Relaxed structures: YHf11In16

A second Y atom was put on Hf sites at different distances from the first, in Y-doped Hf3In4. All runs used one cell of 28 atoms, in which the atoms and the lattice relaxed.

YHf11In16 (Cmmm), relaxed in r2SCAN:
{"group": "Cmmm", "cell": {"a": 14.409, "b": 14.602, "c": 6.251}, "sites": [["Hf", "2a", 0, 0, 0], ["Hf", "2c", 0, 0.5, 0.5], ["Hf", "2d", 0, 0, 0.5], ["Hf", "8n", 0, 0.304, 0.2536], ["Hf", "8o", 0.1918, 0, 0.2491], ["In", "8p", 0.1221, 0.1682, 0], ["In", "8p", 0.1734, 0.3701, 0], ["In", "8q", 0.1255, 0.1696, 0.5], ["In", "8q", 0.1685, 0.3778, 0.5], ["Y", "2b", 0, 0.5, 0]]}

YHf11In16 (Cmmm), relaxed in PBEsol:
{"group": "Cmmm", "cell": {"a": 14.291, "b": 14.474, "c": 6.193}, "sites": [["Hf", "2a", 0, 0, 0], ["Hf", "2c", 0, 0.5, 0.5], ["Hf", "2d", 0, 0, 0.5], ["Hf", "8n", 0, 0.3052, 0.2535], ["Hf", "8o", 0.1911, 0, 0.2493], ["In", "8p", 0.1214, 0.1688, 0], ["In", "8p", 0.1738, 0.3707, 0], ["In", "8q", 0.1249, 0.1701, 0.5], ["In", "8q", 0.1692, 0.3781, 0.5], ["Y", "2b", 0, 0.5, 0]]}

YHf5In8 (Cmmm), close pair, relaxed in r2SCAN:
{"group": "Cmmm", "cell": {"a": 14.373, "b": 14.722, "c": 3.139}, "sites": [["Hf", "2d", 0, 0, 0.5], ["Hf", "4g", 0.1946, 0, 0], ["Hf", "4i", 0, 0.2952, 0], ["In", "8q", 0.1262, 0.1664, 0.5], ["In", "8q", 0.1699, 0.3701, 0.5], ["Y", "2c", 0, 0.5, 0.5]]}

YHf5In8 (Cmmm), close pair, relaxed in PBEsol:
{"group": "Cmmm", "cell": {"a": 14.251, "b": 14.623, "c": 3.106}, "sites": [["Hf", "2d", 0, 0, 0.5], ["Hf", "4g", 0.194, 0, 0], ["Hf", "4i", 0, 0.2973, 0], ["In", "8q", 0.1248, 0.1669, 0.5], ["In", "8q", 0.1706, 0.3707, 0.5], ["Y", "2c", 0, 0.5, 0.5]]}

YHf5In8 (Cm), middle pair, relaxed in r2SCAN:
{"group": "Cm", "cell": {"a": 14.541, "b": 14.733, "c": 6.232, "beta": 90.22}, "sites": [["Hf", "2a", 0.0001, 0, 0.2556], ["Hf", "2a", 0.0058, 0, 0.7443], ["Hf", "2a", 0.1907, 0, 0.5], ["Hf", "2a", 0.1923, 0, 0.0028], ["Hf", "2a", 0.3108, 0.5, 0.4987], ["Hf", "2a", 0.4658, 0, 0.2345], ["Hf", "4b", 0.4979, 0.1982, 0.496], ["Hf", "4b", 0.4995, 0.1961, 0.0016], ["In", "4b", 0.1222, 0.1723, 0.25], ["In", "4b", 0.1278, 0.1647, 0.7525], ["In", "4b", 0.1513, 0.3944, 0.2629], ["In", "4b", 0.1827, 0.351, 0.7413], ["In", "4b", 0.3204, 0.1382, 0.2524], ["In", "4b", 0.343, 0.1071, 0.753], ["In", "4b", 0.3713, 0.3324, 0.2538], ["In", "4b", 0.3817, 0.3283, 0.7506], ["Y", "2a", 0.0399, 0.5, 0.7407], ["Y", "2a", 0.2988, 0.5, 0.995]]}

YHf5In8 (Cm), middle pair, relaxed in PBEsol:
{"group": "Cm", "cell": {"a": 14.416, "b": 14.626, "c": 6.162, "beta": 90.15}, "sites": [["Hf", "2a", 0, 0, 0.2538], ["Hf", "2a", 0.0057, 0, 0.7441], ["Hf", "2a", 0.1898, 0, 0.499], ["Hf", "2a", 0.1909, 0, 0.0018], ["Hf", "2a", 0.3112, 0.5, 0.4982], ["Hf", "2a", 0.4683, 0, 0.2411], ["Hf", "4b", 0.498, 0.1952, 0.4964], ["Hf", "4b", 0.4993, 0.1941, 0.0027], ["In", "4b", 0.1209, 0.1729, 0.2503], ["In", "4b", 0.1258, 0.1656, 0.7518], ["In", "4b", 0.1543, 0.3933, 0.2607], ["In", "4b", 0.1832, 0.3522, 0.7438], ["In", "4b", 0.3198, 0.1371, 0.251], ["In", "4b", 0.3406, 0.108, 0.7518], ["In", "4b", 0.3728, 0.3317, 0.2532], ["In", "4b", 0.3831, 0.3279, 0.7498], ["Y", "2a", 0.0375, 0.5, 0.7442], ["Y", "2a", 0.3011, 0.5, 0.9948]]}

YHf5In8 (P4/mbm), far pair, relaxed in r2SCAN:
{"group": "P4/mbm", "cell": {"a": 10.29, "c": 6.279}, "sites": [["Hf", "2c", 0, 0.5, 0.5], ["Hf", "8k", 0.1985, 0.6985, 0.2525], ["In", "8i", 0.0417, 0.2004, 0], ["In", "8j", 0.0418, 0.208, 0.5], ["Y", "2d", 0, 0.5, 0]]}

YHf5In8 (P4/mbm), far pair, relaxed in PBEsol:
{"group": "P4/mbm", "cell": {"a": 10.195, "c": 6.226}, "sites": [["Hf", "2c", 0, 0.5, 0.5], ["Hf", "8k", 0.1974, 0.6974, 0.2526], ["In", "8i", 0.0429, 0.2007, 0], ["In", "8j", 0.0428, 0.2075, 0.5], ["Y", "2d", 0, 0.5, 0]]}
